Relaxed structures: Ti3Pt2NiGe3

In Ti3Pt2NiGe3, a fraction x of the Ti atoms was replaced by Zr. Every composition used one cell of 9 atoms with 3 of these sites, and the atoms and the lattice relaxed.

Ti3Pt2NiGe3 (Imm2), relaxed in HSE06:
{"group": "Imm2", "cell": {"a": 4.114, "b": 12.338, "c": 5.854}, "sites": [["Ge", "2b", 0, 0.5, 0.5133], ["Ge", "4d", 0, 0.1615, 0.4928], ["Ni", "2a", 0, 0, 0.2494], ["Pt", "4d", 0, 0.3344, 0.2503], ["Ti", "2b", 0, 0.5, 0.9856], ["Ti", "4d", 0, 0.1623, 0.0077]]}

Ti3Pt2NiGe3 (Imm2), relaxed in PBEsol:
{"group": "Imm2", "cell": {"a": 4.103, "b": 12.311, "c": 5.849}, "sites": [["Ge", "2b", 0, 0.5, 0.5145], ["Ge", "4d", 0, 0.1611, 0.492], ["Ni", "2a", 0, 0, 0.2491], ["Pt", "4d", 0, 0.3345, 0.2505], ["Ti", "2b", 0, 0.5, 0.9856], ["Ti", "4d", 0, 0.1623, 0.0079]]}

Ti3Pt2NiGe3 (Imm2), relaxed in r2SCAN+rVV10:
{"group": "Imm2", "cell": {"a": 4.112, "b": 12.336, "c": 5.859}, "sites": [["Ge", "2b", 0, 0.5, 0.4859], ["Ge", "4d", 0, 0.1611, 0.5078], ["Ni", "2a", 0, 0, 0.7508], ["Pt", "4d", 0, 0.3344, 0.7495], ["Ti", "2b", 0, 0.5, 0.0144], ["Ti", "4d", 0, 0.1623, 0.9921]]}

ZrTi2Pt2NiGe3 (Cm), relaxed in PBEsol:
{"group": "Cm", "cell": {"a": 13.76, "b": 4.164, "c": 5.937, "beta": 115.34}, "sites": [["Ge", "2a", 0.0018, 0.5, 0.9837], ["Ge", "2a", 0.1604, 0, 0.6656], ["Ge", "2a", 0.3391, 0.5, 0.3488], ["Ni", "2a", 0.0039, 0, 0.7491], ["Pt", "2a", 0.1613, 0.5, 0.4057], ["Pt", "2a", 0.3342, 0, 0.097], ["Ti", "2a", 0.0001, 0.5, 0.515], ["Ti", "2a", 0.1618, 0, 0.1547], ["Zr", "2a", 0.3374, 0.5, 0.8305]]}

ZrTi2Pt2NiGe3 (Cm), relaxed in r2SCAN:
{"group": "Cm", "cell": {"a": 13.836, "b": 4.186, "c": 5.964, "beta": 115.32}, "sites": [["Ge", "2a", 0.002, 0.5, 0.9842], ["Ge", "2a", 0.1602, 0, 0.6652], ["Ge", "2a", 0.339, 0.5, 0.3485], ["Ni", "2a", 0.0041, 0, 0.749], ["Pt", "2a", 0.1613, 0.5, 0.4056], ["Pt", "2a", 0.3341, 0, 0.0975], ["Ti", "2a", 0.0001, 0.5, 0.5146], ["Ti", "2a", 0.1619, 0, 0.1547], ["Zr", "2a", 0.3373, 0.5, 0.8307]]}

ZrTi2Pt2NiGe3 (Cm), relaxed in r2SCAN+rVV10:
{"group": "Cm", "cell": {"a": 13.795, "b": 4.174, "c": 5.948, "beta": 115.32}, "sites": [["Ge", "2a", 0.161, 0, 0.6515], ["Ge", "2a", 0.3397, 0.5, 0.3347], ["Ge", "2a", 0.4981, 0, 0.0158], ["Ni", "2a", 0.4959, 0.5, 0.251], ["Pt", "2a", 0.1659, 0.5, 0.9025], ["Pt", "2a", 0.3388, 0, 0.5945], ["Ti", "2a", 0.3382, 0.5, 0.8454], ["Ti", "2a", 0.4999, 0, 0.4851], ["Zr", "2a", 0.1626, 0, 0.1693]]}

Zr2TiPt2NiGe3 (Imm2), relaxed in PBEsol:
{"group": "Imm2", "cell": {"a": 4.221, "b": 12.574, "c": 6.01}, "sites": [["Ge", "2b", 0, 0.5, 0.4803], ["Ge", "4d", 0, 0.1601, 0.5072], ["Ni", "2a", 0, 0, 0.7393], ["Pt", "4d", 0, 0.3395, 0.757], ["Ti", "2b", 0, 0.5, 0.0164], ["Zr", "4d", 0, 0.1624, 0.9928]]}

Zr2TiPt2NiGe3 (Imm2), relaxed in r2SCAN:
{"group": "Imm2", "cell": {"a": 4.246, "b": 12.653, "c": 6.039}, "sites": [["Ge", "2b", 0, 0.5, 0.5193], ["Ge", "4d", 0, 0.1599, 0.493], ["Ni", "2a", 0, 0, 0.2612], ["Pt", "4d", 0, 0.3396, 0.2426], ["Ti", "2b", 0, 0.5, 0.9843], ["Zr", "4d", 0, 0.1625, 0.007]]}

Zr2TiPt2NiGe3 (Imm2), relaxed in r2SCAN+rVV10:
{"group": "Imm2", "cell": {"a": 4.233, "b": 12.614, "c": 6.023}, "sites": [["Ge", "2b", 0, 0.5, 0.4808], ["Ge", "4d", 0, 0.16, 0.507], ["Ni", "2a", 0, 0, 0.7387], ["Pt", "4d", 0, 0.3397, 0.7574], ["Ti", "2b", 0, 0.5, 0.0161], ["Zr", "4d", 0, 0.1624, 0.9929]]}

Zr3Pt2NiGe3 (Imm2), relaxed in PBEsol:
{"group": "Imm2", "cell": {"a": 4.263, "b": 12.778, "c": 6.055}, "sites": [["Ge", "2b", 0, 0.5, 0.492], ["Ge", "4d", 0, 0.1627, 0.5045], ["Ni", "2a", 0, 0, 0.7493], ["Pt", "4d", 0, 0.3344, 0.7502], ["Zr", "2b", 0, 0.5, 0.0164], ["Zr", "4d", 0, 0.1619, 0.9914]]}

Zr3Pt2NiGe3 (Imm2), relaxed in r2SCAN:
{"group": "Imm2", "cell": {"a": 4.289, "b": 12.858, "c": 6.091}, "sites": [["Ge", "2b", 0, 0.5, 0.4922], ["Ge", "4d", 0, 0.1627, 0.5044], ["Ni", "2a", 0, 0, 0.7493], ["Pt", "4d", 0, 0.3344, 0.7502], ["Zr", "2b", 0, 0.5, 0.0161], ["Zr", "4d", 0, 0.162, 0.9916]]}

Zr3Pt2NiGe3 (Imm2), relaxed in r2SCAN+rVV10:
{"group": "Imm2", "cell": {"a": 4.276, "b": 12.82, "c": 6.073}, "sites": [["Ge", "2b", 0, 0.5, 0.4923], ["Ge", "4d", 0, 0.1628, 0.5043], ["Ni", "2a", 0, 0, 0.7492], ["Pt", "4d", 0, 0.3344, 0.7502], ["Zr", "2b", 0, 0.5, 0.0164], ["Zr", "4d", 0, 0.1619, 0.9914]]}
